Relaxed structures: Ge6Si

In Ge6Si, one Ge atom in 36 (site 4 of 6) was replaced by P, As or Bi. All runs used one cell of 42 atoms, in which the atoms and the lattice relaxed.

Ge6Si (C2/m), relaxed in r2SCAN:
{"group": "C2/m", "cell": {"a": 6.903, "b": 3.985, "c": 22.886, "beta": 95.78}, "sites": [["Ge", "4i", 0.018, 0, 0.0539], ["Ge", "4i", 0.0885, 0.5, 0.7655], ["Ge", "4i", 0.1246, 0, 0.3738], ["Ge", "4i", 0.1606, 0, 0.4818], ["Ge", "4i", 0.1968, 0.5, 0.0902], ["Ge", "4i", 0.2326, 0.5, 0.1979], ["Si", "4i", 0.0534, 0.5, 0.6602]]}

P substituting for Ge (site 4 of 6) in Ge6Si (C2/m), 1 in 36, relaxed in r2SCAN:
42
Lattice="-6.0011 -3.4647 -0.0025 -0.0071 -6.9173 -0.0013 2.0075 1.159 22.6627" pbc="T T T"
Ge -3.996 -6.924 1.21
Ge -0.005 -6.908 1.212
Ge -2.006 -3.463 1.212
Ge -2.005 -5.766 2.04
Ge -4 -2.31 2.04
Ge -0.001 -2.305 2.022
Ge -2.004 -5.765 4.495
Ge -3.998 -2.31 4.495
Ge 0.001 -2.304 4.484
Ge -4.004 -4.616 5.321
Ge -0.004 -4.609 5.315
Ge -1.998 -1.155 5.315
Si -4 -4.614 7.725
Si -0.001 -4.608 7.716
Si -1.995 -1.153 7.716
Ge -4.003 -6.925 8.481
Ge -0.008 -6.913 8.483
Ge -1.998 -3.458 8.483
Ge -4.001 -6.928 10.945
Ge -0.011 -6.91 10.946
Ge -1.991 -3.454 10.945
Ge -2.016 -5.757 11.756
Ge -3.998 -2.324 11.756
Ge 0.013 -2.297 11.755
Ge -2.004 -5.76 14.22
Ge -3.994 -2.312 14.22
Ge 0.008 -2.3 14.219
Si -0.001 -4.609 14.929
Si -1.997 -1.153 14.929
Si -4.001 -4.615 15.008
P -3.998 -4.613 17.335
Ge 0.001 -4.607 17.305
Ge -1.994 -1.152 17.305
Ge -3.999 -6.888 18.145
Ge -2.025 -3.474 18.147
Ge 0.032 -0.011 18.148
Ge -3.999 -6.893 20.605
Ge -2.017 -3.469 20.607
Ge 0.027 -0.008 20.608
Ge -4.004 -9.211 21.414
Ge -1.989 -5.771 21.415
Ge -0.01 -2.31 21.416

P substituting for Ge (site 4 of 6) in Ge6Si (C2/m), 1 in 36, relaxed in PBE:
42
Lattice="-6.0823 -3.5116 -0.0049 -0.0025 -7.0188 -0.0024 2.0412 1.1785 22.9715" pbc="T T T"
Ge -4.047 -7.024 1.241
Ge -0.001 -7.009 1.244
Ge -2.033 -3.513 1.243
Ge 0 -2.339 2.05
Ge -2.029 -5.849 2.07
Ge -4.054 -2.342 2.07
Ge 0.003 -2.337 4.549
Ge -2.027 -5.847 4.56
Ge -4.052 -2.341 4.56
Ge -4.056 -4.681 5.395
Ge 0 -4.676 5.389
Ge -2.024 -1.17 5.389
Si -4.051 -4.678 7.825
Si 0.005 -4.674 7.816
Si -2.02 -1.168 7.816
Ge -4.051 -7.022 8.582
Ge -0.002 -7.013 8.584
Ge -2.02 -3.505 8.584
Ge -4.05 -7.027 11.081
Ge -0.005 -7.009 11.084
Ge -2.014 -3.502 11.083
Ge -2.039 -5.838 11.905
Ge -4.05 -2.355 11.905
Ge 0.019 -2.328 11.905
Ge -2.023 -5.84 14.405
Ge -4.043 -2.341 14.405
Ge 0.015 -2.33 14.405
Si 0.009 -4.673 15.127
Si -2.017 -1.165 15.127
Si -4.047 -4.675 15.215
Ge 0.009 -4.672 17.53
Ge -2.016 -1.165 17.53
P -4.048 -4.676 17.561
Ge -4.043 -6.979 18.394
Ge -2.05 -3.522 18.396
Ge 0.043 -0.009 18.398
Ge -4.043 -6.987 20.892
Ge -2.039 -3.516 20.894
Ge 0.036 -0.005 20.897
Ge -4.047 -9.338 21.714
Ge -2.005 -5.851 21.717
Ge -0.003 -2.341 21.718

As substituting for Ge (site 4 of 6) in Ge6Si (C2/m), 1 in 36, relaxed in r2SCAN:
42
Lattice="-6.0137 -3.472 -0.0022 -0.0083 -6.9296 -0.0011 2.0106 1.1608 22.719" pbc="T T T"
Ge -4.01 -6.934 1.228
Ge -0.006 -6.925 1.23
Ge -2.006 -3.467 1.23
Ge -0.002 -2.309 2.046
Ge -2.01 -5.776 2.052
Ge -4.008 -2.315 2.052
Ge -2.008 -5.775 4.508
Ge -4.007 -2.314 4.508
Ge 0 -2.308 4.505
Ge -4.012 -4.625 5.333
Ge -0.005 -4.619 5.33
Ge -2.004 -1.157 5.33
Si -4.008 -4.622 7.736
Si -0.002 -4.617 7.732
Si -2 -1.155 7.732
Ge -4.013 -6.936 8.494
Ge -0.008 -6.927 8.495
Ge -2.004 -3.465 8.495
Ge -4.011 -6.937 10.957
Ge -0.008 -6.925 10.959
Ge -2 -3.463 10.958
Ge -2.015 -5.772 11.765
Ge -4.008 -2.322 11.765
Ge 0.005 -2.305 11.765
Ge -4.011 -9.238 14.228
Ge -2.001 -5.775 14.229
Ge 0 -2.308 14.229
Si -4.011 -4.624 14.963
Si -0.003 -4.618 14.958
Si -2.002 -1.156 14.958
Ge 0 -4.616 17.345
Ge -1.999 -1.155 17.345
As -4.008 -4.622 17.386
Ge -4.01 -6.975 18.224
Ge -0.041 -6.906 18.225
Ge -1.968 -3.444 18.225
Ge -4.009 -6.92 20.681
Ge -2.011 -3.469 20.682
Ge 0.015 -0.002 20.683
Ge -4.014 -9.236 21.487
Ge -2.001 -5.779 21.488
Ge -0.005 -2.311 21.49

As substituting for Ge (site 4 of 6) in Ge6Si (C2/m), 1 in 36, relaxed in PBE:
42
Lattice="-6.0947 -3.5188 -0.0055 0.0008 -7.0389 -0.0027 2.047 1.1818 23.0243" pbc="T T T"
Ge -4.058 -7.039 1.263
Ge 0.002 -7.035 1.265
Ge -2.032 -3.519 1.264
Ge -2.03 -5.864 2.083
Ge -4.062 -2.346 2.083
Ge 0.002 -2.346 2.076
Ge -2.029 -5.863 4.574
Ge -4.06 -2.345 4.575
Ge 0.004 -2.344 4.572
Ge -4.061 -4.691 5.402
Ge 0.003 -4.691 5.4
Ge -2.029 -1.172 5.4
Si -4.057 -4.689 7.831
Si 0.007 -4.688 7.828
Si -2.024 -1.169 7.828
Ge -4.056 -7.038 8.585
Ge 0.005 -7.034 8.588
Ge -2.023 -3.515 8.588
Ge -4.055 -7.039 11.085
Ge 0.004 -7.032 11.088
Ge -2.021 -3.513 11.087
Ge -2.032 -5.858 11.905
Ge -4.057 -2.351 11.905
Ge 0.014 -2.338 11.906
Ge -4.05 -9.374 14.404
Ge -2.015 -5.86 14.407
Ge 0.009 -2.341 14.408
Si -4.051 -4.685 15.161
Si 0.013 -4.685 15.155
Si -2.019 -1.166 15.155
As -4.055 -4.687 17.61
Ge 0.01 -4.685 17.571
Ge -2.02 -1.168 17.571
Ge -4.047 -7.072 18.475
Ge -0.02 -7.009 18.478
Ge -1.988 -3.494 18.478
Ge -4.049 -7.018 20.97
Ge -2.03 -3.518 20.974
Ge 0.024 0.002 20.976
Ge -4.05 -9.37 21.787
Ge -2.012 -5.863 21.79
Ge 0.006 -2.343 21.79

Bi substituting for Ge (site 4 of 6) in Ge6Si (C2/m), 1 in 36, relaxed in r2SCAN:
42
Lattice="-6.0429 -3.4889 -0.0027 -0.0083 -6.9634 -0.0013 2.0219 1.1674 22.8774" pbc="T T T"
Ge -4.039 -6.961 1.278
Ge -2.005 -3.477 1.279
Ge 0.004 -0.008 1.28
Ge -2.018 -5.804 2.082
Ge -4.027 -2.325 2.082
Ge -0.001 -2.32 2.107
Ge -4.034 -9.287 4.542
Ge -2.016 -5.804 4.543
Ge -0.001 -2.32 4.56
Ge -2.024 -8.125 5.367
Ge -4.028 -4.645 5.362
Ge -0.005 -4.644 5.369
Si -2.019 -8.123 7.772
Si -4.026 -4.644 7.763
Si -0.001 -4.641 7.773
Ge -4.033 -6.963 8.525
Ge -2.017 -3.484 8.526
Ge 0.005 -0.001 8.528
Ge -4.03 -6.957 10.99
Ge -2.02 -3.486 10.992
Ge 0.012 -0.002 10.993
Ge -4.035 -9.275 11.792
Ge -2.006 -5.811 11.793
Ge -0.012 -2.326 11.796
Ge -4.031 -9.259 14.258
Ge -1.99 -5.815 14.26
Ge -0.02 -2.331 14.263
Si -4.03 -4.646 14.856
Si -0.004 -4.642 15.047
Si -2.013 -1.162 15.047
Bi -4.025 -4.643 17.519
Ge 0.001 -4.639 17.466
Ge -2.008 -1.159 17.466
Ge -4.029 -7.187 18.438
Ge -0.195 -6.849 18.439
Ge -1.819 -3.37 18.44
Ge -4.027 -6.984 20.888
Ge -0.019 -6.949 20.889
Ge -1.993 -3.47 20.89
Ge -2.024 -5.797 21.693
Ge -4.024 -2.334 21.693
Ge 0.011 -2.313 21.694

Bi substituting for Ge (site 4 of 6) in Ge6Si (C2/m), 1 in 36, relaxed in PBE:
42
Lattice="-6.1253 -3.5364 -0.004 -0.0004 -7.0721 -0.002 2.0532 1.1854 23.1725" pbc="T T T"
Ge -4.09 -7.066 1.309
Ge -2.032 -3.53 1.311
Ge 0.002 -0.008 1.313
Ge -2.04 -5.893 2.114
Ge -4.082 -2.357 2.114
Ge 0.001 -2.357 2.138
Ge -2.039 -5.893 4.611
Ge -4.081 -2.356 4.611
Ge 0.001 -2.357 4.628
Ge -2.043 -8.249 5.436
Ge -4.08 -4.713 5.431
Ge 0.001 -4.716 5.438
Si -2.038 -8.247 7.866
Si -4.077 -4.711 7.858
Si 0.005 -4.713 7.868
Ge -4.08 -7.066 8.615
Ge -2.039 -3.535 8.617
Ge 0.007 0 8.619
Ge -4.079 -7.061 11.116
Ge -2.043 -3.537 11.118
Ge 0.012 -0.001 11.12
Ge -4.079 -9.415 11.928
Ge -2.027 -5.897 11.93
Ge -0.006 -2.361 11.933
Ge -4.074 -9.399 14.432
Ge -2.01 -5.901 14.434
Ge -0.013 -2.365 14.437
Si -4.075 -4.71 15.058
Si 0.009 -4.71 15.238
Si -2.033 -1.174 15.238
Bi -4.077 -4.711 17.745
Ge 0.007 -4.708 17.687
Ge -2.033 -1.176 17.687
Ge -4.072 -7.288 18.679
Ge -0.181 -6.954 18.681
Ge -1.845 -3.423 18.683
Ge -4.074 -7.085 21.168
Ge -0.007 -7.057 21.17
Ge -2.018 -3.522 21.171
Ge -2.041 -5.884 21.982
Ge -4.075 -2.361 21.982
Ge 0.016 -2.348 21.983
